Orthorhombic MgCdZnS3 from first principles

MgCdZnS3 was built from MgCdZnO3 (Imm2; itself made from ZnO by substitution) by replacing O by S.

Method
The geometry is from r2SCAN (our DFT code, 500 eV cutoff) under symmetry constraints. Single-point runs followed with the hybrid HSE06 (VASP).

Computing times, on virtual CPUs of a shared AMD EPYC server
Method | k-points | One run
r2SCAN (our DFT code) | 7×7×7 | 72 s on 1 CPU
r2SCAN+D3(BJ) (VASP) | 7×7×7 | not given
HSE06 (VASP) | 4×4×4 | not given
HISS+SOC (our DFT code) | 4×4×4 | 4.4 min on 4 CPUs
One run is the wall time to compute the 6-atom cell from scratch, at fixed geometry with those k-points, plus any analysis of its bands, orbitals and charges, which differs between methods. Semilocal runs correct the energies, forces and stresses of HSE06 (VASP) for a coarse k-mesh, and a single run's time leaves them out.

The formation energy's elemental references include the S8 molecule. For the thermal conductivity, force constants were fitted to randomly displaced supercells, with k-meshes of their own, for the phonons' Boltzmann equation with three-phonon, four-phonon and isotope scattering. The crystal is perfect, ordered and at its 0 K volume, and conduction and scattering by electrons are left out. With r2SCAN or PBEsol, half of about 90 measured crystals came within a fifth and nine in ten within a factor of 2, not counting the softest and most anharmonic, for which no value is given. A random alloy can conduct several times less than an ordered one, and tens of times less if its masses differ widely. A learned potential lacks long-range dipole forces, and is typically 10 to 25% from DFT. The HSE06 k-mesh is coarse, which can put its gap about 0.05 eV off.

Structure
data_MgCdZnS3
_symmetry_space_group_name_H-M 'Imm2'
_symmetry_Int_Tables_number 44
_cell_length_a 3.974
_cell_length_b 3.979
_cell_length_c 17.034
_cell_angle_alpha 90
_cell_angle_beta 90
_cell_angle_gamma 90
loop_
_atom_site_label
_atom_site_fract_x
_atom_site_fract_y
_atom_site_fract_z
S1 0 0.5 0.4279
S2 0.5 0 0.2442
S3 0 0.5 0.0777
Mg1 0 0 0.6614
Zn1 0 0 0.0026
Cd1 0 0 0.3363

Properties
Band gap (eV): r2SCAN gives 2.49, HSE06 gives 3.09
Formation energy (eV/atom): r2SCAN gives −1.148
Volume per atom (Å³): r2SCAN gives 22.44
Mean lattice thermal conductivity at 300 K (W/(m K)): r2SCAN gives 10.19

In r2SCAN the gap is direct; the valence edge is mainly S p; the conduction edge is mainly S s, Cd s and Zn s.

Stability
At 0 K, r2SCAN finds no imaginary vibration at the zone centre.